Relaxed structures: Zr2VCN2

In Zr2VCN2, every V atom was replaced by Cr or Nb. Each began in the structure of Zr2VCN2, and the atoms and the lattice relaxed within its symmetry.

Zr2VCN2 (P-3m1), relaxed in PBE (VASP) (doubtful):
{"group": "P-3m1", "cell": {"a": 3.197, "c": 7.654}, "sites": [["C", "1b", 0, 0, 0.5], ["N", "2d", "1/3", "2/3", 0.854], ["V", "1a", 0, 0, 0], ["Zr", "2d", "1/3", "2/3", 0.3209]]}

Zr2VCN2 (P-3m1), relaxed in revTPSS (VASP) (doubtful):
{"group": "P-3m1", "cell": {"a": 3.186, "c": 7.619}, "sites": [["C", "1b", 0, 0, 0.5], ["N", "2d", "1/3", "2/3", 0.8543], ["V", "1a", 0, 0, 0], ["Zr", "2d", "1/3", "2/3", 0.3206]]}

Zr2NbCN2 (P-3m1), relaxed in PBE (VASP):
{"group": "P-3m1", "cell": {"a": 3.24, "c": 7.886}, "sites": [["C", "1b", 0, 0, 0.5], ["N", "2d", "1/3", "2/3", 0.844], ["Nb", "1a", 0, 0, 0], ["Zr", "2d", "1/3", "2/3", 0.329]]}

Zr2NbCN2 (P-3m1), relaxed in revTPSS (VASP):
{"group": "P-3m1", "cell": {"a": 3.231, "c": 7.857}, "sites": [["C", "1b", 0, 0, 0.5], ["N", "2d", "1/3", "2/3", 0.8434], ["Nb", "1a", 0, 0, 0], ["Zr", "2d", "1/3", "2/3", 0.3287]]}

Zr2NbCN2 (P-3m1), held on the lattice of Zr2VCN2, relaxed in PBE (VASP):
{"group": "P-3m1", "cell": {"a": 3.197, "c": 7.654}, "sites": [["C", "1b", 0, 0, 0.5], ["N", "2d", "1/3", "2/3", 0.844], ["Nb", "1a", 0, 0, 0], ["Zr", "2d", "1/3", "2/3", 0.3281]]}
